Relaxed structures: InAlSb2

Films of InAlSb2 with (11-20) faces were cut to different thicknesses. Each has the bulk's composition, and bare surfaces. Indices refer to the conventional cell of the ordered crystal (R3m). On the cubic axes of the simpler crystal in which Al and In aren't told apart, (11-20) is of the type {110}. The in-plane lattice was held at the bulk's, and all atoms relaxed.

The (11-20) surface of InAlSb2 (R3m), 11.4 Å film, relaxed in PBE (VASP):
20
Lattice="7.876 -0.0003 0 -2.623 7.4232 0 0 0 22.0902" pbc="T T F"
Sb 3.982 2.918 6.087
Sb -1.486 6.469 6.375
In 3.662 0.236 6.949
Al 6.243 3.893 7.141
In 2.773 3.614 8.623
Sb 2.841 6.455 8.749
Al -2.482 7.316 8.749
Sb 0.05 2.641 8.825
Sb 4.104 2.768 11.045
Al -1.2 3.64 11.045
Sb -1.315 6.389 11.045
In 1.401 7.339 11.045
Sb 0.05 2.641 13.265
Sb 2.841 6.455 13.341
Al -2.482 7.316 13.341
In 2.773 3.614 13.467
Al 6.243 3.893 14.949
In 3.662 0.236 15.141
Sb -1.486 6.469 15.716
Sb 3.982 2.918 16.003
